Relaxed structures: SnMoS4

In SnMoS4, every Mo atom was replaced by W or Re. Each began in the structure of SnMoS4, and the atoms and the lattice relaxed within its symmetry.

SnMoS4 (P-6m2), relaxed in optB88-vdW (CP2K):
{"group": "P-6m2", "cell": {"a": 3.439, "c": 12.158}, "sites": [["Mo", "1b", 0, 0, 0.5], ["S", "2g", 0, 0, 0.137], ["S", "2h", "1/3", "2/3", 0.3757], ["Sn", "1c", "1/3", "2/3", 0]]}

SnReS4 (P-6m2), relaxed in PBE+D3(BJ) (VASP):
{"group": "P-6m2", "cell": {"a": 3.415, "c": 11.664}, "sites": [["Re", "1b", 0, 0, 0.5], ["S", "2g", 0, 0, 0.1408], ["S", "2h", "1/3", "2/3", 0.3795], ["Sn", "1c", "1/3", "2/3", 0]]}

SnReS4 (P-6m2), relaxed in optB88-vdW (CP2K):
{"group": "P-6m2", "cell": {"a": 3.469, "c": 11.951}, "sites": [["Re", "1b", 0, 0, 0.5], ["S", "2g", 0, 0, 0.1395], ["S", "2h", "1/3", "2/3", 0.3811], ["Sn", "1c", "1/3", "2/3", 0]]}
